CsKRb2Te2 (P-3m1)

This crystal was derived from CsKNa2Te2 (P-3m1) by replacing Na by Rb.

The geometry is from PBEsol (VASP, 520 eV cutoff) under symmetry constraints. Single-point runs followed with the hybrid HSE06 (VASP). Values from the machine-learned potential PET-OMAD-S+D3(BJ) and r2SCAN-L (VASP) follow a separate relaxation.

Computing times, on virtual CPUs of a shared Intel Xeon server
Method | k-points | One run
PBEsol (VASP) | 5×5×3 | 58 s on 1 CPU
r2SCAN-L (VASP) | 5×5×3 | 86 s on 4 CPUs
r2SCAN (VASP) | 5×5×3 | 2.5 min on 1 CPU
HSE06 (VASP) | 3×3×2 | 2.7 min on 2 CPUs
DD-RSH-CAM (VASP) | 3×3×2 | 5.2 min on 1 CPU
PET-OMAD-S+D3(BJ) | n/a | under 1 s on 1 CPU
One run is the wall time to compute the 6-atom cell from scratch, at fixed geometry with those k-points, plus any analysis of its bands, orbitals and charges, which differs between methods. One run of DD-RSH-CAM (VASP) leaves out the run for its permittivity.

The cell's proportions changed by 26% as it relaxed. A machine-learned potential finds that this structure, once disturbed, distorts and gains at least 38 meV per atom. Spin-orbit coupling is left out of the properties listed below, though the crystal holds Te. r2SCAN-L is an orbital-free form of r2SCAN, which takes the density's Laplacian in place of the kinetic energy density. r2SCAN-L typically makes a semiconductor's gap 0.8 eV too narrow.

The crystal is trigonal (P-3m1). Its primitive cell in extended XYZ format, in Å:
6
Lattice="6.0313 0 0 -3.0156 5.2232 0 0 0 7.9105" pbc="T T T"
Rb 0 3.482 2.044
Rb 3.016 1.741 5.867
K 0 0 3.955
Te 0 3.482 5.847
Te 3.016 1.741 2.063
Cs 0 0 0

Property | Method and value
Band gap (eV) | PBEsol gives 1.54, HSE06 gives 2.42, r2SCAN-L gives 1.99
Formation energy (eV/atom) | PBEsol gives −0.959, PET-OMAD-S+D3(BJ) gives −1.026, r2SCAN-L gives −1.131
Volume per atom (Å³) | PBEsol gives 41.53, PET-OMAD-S+D3(BJ) gives 37.71, r2SCAN-L gives 42.44
Mean static permittivity | PBEsol gives 14.6
Bulk modulus (GPa) | PBEsol gives 14, PET-OMAD-S+D3(BJ) gives 18
Harmonic-mean electron mass (m_e) | PBEsol gives 0.224, r2SCAN-L gives 0.274
Harmonic-mean hole mass (m_e) | PBEsol gives 0.47, r2SCAN-L gives 0.61
Long-wavelength refractive index | PBEsol gives 2.14

In PBEsol the gap is direct; the valence edge is mainly Te p.

At 0 K, PBEsol finds no imaginary vibration at the zone centre.